Sn2Mo2Se7Te (Pm)

Sn2Mo2Se7Te was modelled from W2Mo2Se7Te (Pm; itself made from MoSe2 by substitution) by replacing W by Sn.

How was it computed?
The geometry is from PBE+D3(BJ) (VASP, 450 eV cutoff) under symmetry constraints.

Computing times, on virtual CPUs of a shared server
Method | k-points | One run
PBE+D3(BJ) (VASP) | 6×10×3 | 1.9 min on 6 CPUs
HSE06 (VASP) | 3×5×2 | 9.8 min on 16 CPUs
One run is the wall time to compute the 12-atom cell from scratch, at fixed geometry with those k-points, plus any analysis of its bands, orbitals and charges, which differs between methods.

An atom moved by 1.3 Å as the cell relaxed, so its bonds may not be those that it was built with. The density of states is a broadened average over interpolated bands, and can be 20% or more from the value at the Fermi level itself.

Where are the atoms?
The crystal is monoclinic (Pm). Its primitive cell in fractional coordinates:
a, b, c = 5.755, 3.516, 14.501 Å; α, β, γ = 90°, 89.9°, 90°
Se 0.7649 0.5 0.8637
Se 0.6807 0 0.3247
Se 0.7612 0.5 0.6392
Se 0.709 0 0.0498
Se 0.2601 0 0.8667
Se 0.2 0.5 0.4534
Se 0.2658 0 0.6422
Mo 0.9254 0 0.7516
Mo 0.4257 0.5 0.7542
Te 0.1812 0.5 0.1449
Sn 0.6661 0.5 0.1831
Sn 0.1598 0 0.3265

What does the calculation predict?
Method | Formation energy (eV/atom) | Volume per atom (Å³) | Density of states within 0.4 eV of E_F (states/eV per atom)
PBE+D3(BJ) | −0.333 | 24.45 | 0.26

It has no band gap in PBE+D3(BJ), and the states at the Fermi level are mainly Se p and Te p.